Fe2W2Ni (Cmmm)

Fe2W2Ni was built from Fe4Ni (Fmmm; itself made from Fe by substitution) by replacing 50% of the Fe by W in an ordered pattern.

Method
The geometry is from PBEsol (VASP, 450 eV cutoff) under symmetry constraints. Values from the machine-learned potential PET-OMat-S follow a separate relaxation.

Computing times, on virtual CPUs of a shared server
Method | k-points | One run
PBEsol (VASP) | 11×8×8 | 2.5 min on 6 CPUs
r2SCAN (VASP) | 11×8×8 | 2.4 min on 16 CPUs
PET-OMat-S | n/a | under 1 s on 1 CPU
One run is the wall time to compute the 10-atom cell from scratch, at fixed geometry with those k-points, plus any analysis of its bands, orbitals and charges, which differs between methods.

The cell's proportions changed by 34% as it relaxed. The density of states is a broadened average over interpolated bands, and can be 20% or more from the value at the Fermi level itself. The properties listed below are for a state with no moment on Fe or Ni.

Structure
The crystal is orthorhombic, Cmmm (No. 65), with a = 3.634 Å, b = 19.200 Å, c = 3.526 Å. Its sites are W 4i (0, 0.4034, 0), 4i (0, 0.2003, 0); Fe 4j (0, 0.0938, 1/2), 4j (0, 0.3026, 1/2); Ni 2a (0, 0, 0), 2c (0, 1/2, 1/2).

Properties
Formation energy (eV/atom): PBEsol gives 0.075, PET-OMat-S gives 0.111
Volume per atom (Å³): PBEsol gives 12.30, PET-OMat-S gives 12.75
Bulk modulus (GPa): PET-OMat-S gives 230
Density of states within 0.4 eV of E_F (states/eV per atom): PBEsol gives 1.02

It has no band gap in PBEsol, and the states at the Fermi level are mainly Fe d and W d. The force field EAM has no result, as it relaxes the crystal to another structure.

Stability
At 0 K, PET-OMat-S finds no imaginary vibration in a supercell of 40 atoms. In PBEsol it is unstable against its elements.